Relaxed structures: Pb2CGe

Hydrostatic pressure was applied to Pb2CGe. The atoms and the lattice relaxed at each pressure.

Pb2CGe (P3m1), at 1 GPa, relaxed in rev-vdW-DF2 (Quantum ESPRESSO):
{"group": "P3m1", "cell": {"a": 3.596, "c": 25.349}, "sites": [["C", "1b", "1/3", "2/3", 0.0003], ["C", "1b", "1/3", "2/3", 0.2479], ["C", "1c", "2/3", "1/3", 0.1246], ["Ge", "1b", "1/3", "2/3", 0.6077], ["Ge", "1c", "2/3", "1/3", 0.3947], ["Ge", "1c", "2/3", "1/3", 0.8114], ["Pb", "1b", "1/3", "2/3", 0.1583], ["Pb", "1b", "1/3", "2/3", 0.4851], ["Pb", "1b", "1/3", "2/3", 0.9085], ["Pb", "1c", "2/3", "1/3", 0.034], ["Pb", "1c", "2/3", "1/3", 0.2835], ["Pb", "1c", "2/3", "1/3", 0.6941]]}

Pb2CGe (P3m1), at 2 GPa, relaxed in rev-vdW-DF2 (Quantum ESPRESSO):
{"group": "P3m1", "cell": {"a": 3.572, "c": 25.23}, "sites": [["C", "1b", "1/3", "2/3", 0.2477], ["C", "1b", "1/3", "2/3", 0.9994], ["C", "1c", "2/3", "1/3", 0.124], ["Ge", "1b", "1/3", "2/3", 0.6076], ["Ge", "1c", "2/3", "1/3", 0.3949], ["Ge", "1c", "2/3", "1/3", 0.8117], ["Pb", "1b", "1/3", "2/3", 0.1582], ["Pb", "1b", "1/3", "2/3", 0.4869], ["Pb", "1b", "1/3", "2/3", 0.9076], ["Pb", "1c", "2/3", "1/3", 0.0335], ["Pb", "1c", "2/3", "1/3", 0.2839], ["Pb", "1c", "2/3", "1/3", 0.6946]]}

Pb2CGe (P3m1), at 4 GPa, relaxed in rev-vdW-DF2 (Quantum ESPRESSO):
{"group": "P3m1", "cell": {"a": 3.532, "c": 25.024}, "sites": [["C", "1b", "1/3", "2/3", 0.2477], ["C", "1b", "1/3", "2/3", 0.9981], ["C", "1c", "2/3", "1/3", 0.1233], ["Ge", "1b", "1/3", "2/3", 0.6075], ["Ge", "1c", "2/3", "1/3", 0.3951], ["Ge", "1c", "2/3", "1/3", 0.8124], ["Pb", "1b", "1/3", "2/3", 0.1582], ["Pb", "1b", "1/3", "2/3", 0.4885], ["Pb", "1b", "1/3", "2/3", 0.9064], ["Pb", "1c", "2/3", "1/3", 0.0328], ["Pb", "1c", "2/3", "1/3", 0.2846], ["Pb", "1c", "2/3", "1/3", 0.6953]]}
